Relaxed structures: In3Na5O4

In In3Na5O4, every In atom was replaced by Ag or Au. Each began in the structure of In3Na5O4, and the atoms and the lattice relaxed within its symmetry.

Ag3Na5O4 (I4/mmm), held on the lattice of In3Na5O4, relaxed in PBE (VASP):
{"group": "I4/mmm", "cell": {"a": 6.875, "c": 8.992}, "sites": [["Ag", "2a", 0, 0, 0], ["Ag", "4c", 0, 0.5, 0], ["Na", "2b", 0, 0, 0.5], ["Na", "8f", 0.25, 0.25, 0.25], ["O", "4d", 0, 0.5, 0.25], ["O", "4e", 0, 0, 0.2354]]}
